Relaxed structures: InAlN2

Hydrostatic pressure was applied to InAlN2. The atoms and the lattice relaxed at each pressure.

InAlN2 (P3m1), at 1.5 GPa, relaxed in PBE (GPAW):
{"group": "P3m1", "cell": {"a": 3.325, "c": 5.48}, "sites": [["Al", "1a", 0, 0, 0.5043], ["In", "1c", "2/3", "1/3", 0.0048], ["N", "1a", 0, 0, 0.8466], ["N", "1c", "2/3", "1/3", 0.4043]]}

InAlN2 (P3m1), at 3 GPa, relaxed in PBE (GPAW):
{"group": "P3m1", "cell": {"a": 3.314, "c": 5.465}, "sites": [["Al", "1a", 0, 0, 0.5042], ["In", "1c", "2/3", "1/3", 0.0051], ["N", "1a", 0, 0, 0.8464], ["N", "1c", "2/3", "1/3", 0.4043]]}

InAlN2 (P3m1), at 4.5 GPa, relaxed in PBE (GPAW):
{"group": "P3m1", "cell": {"a": 3.303, "c": 5.452}, "sites": [["Al", "1a", 0, 0, 0.504], ["In", "1c", "2/3", "1/3", 0.0055], ["N", "1a", 0, 0, 0.8462], ["N", "1c", "2/3", "1/3", 0.4044]]}

InAlN2 (P3m1), at 6 GPa, relaxed in PBE (GPAW):
{"group": "P3m1", "cell": {"a": 3.292, "c": 5.439}, "sites": [["Al", "1a", 0, 0, 0.5038], ["In", "1c", "2/3", "1/3", 0.0058], ["N", "1a", 0, 0, 0.8459], ["N", "1c", "2/3", "1/3", 0.4044]]}
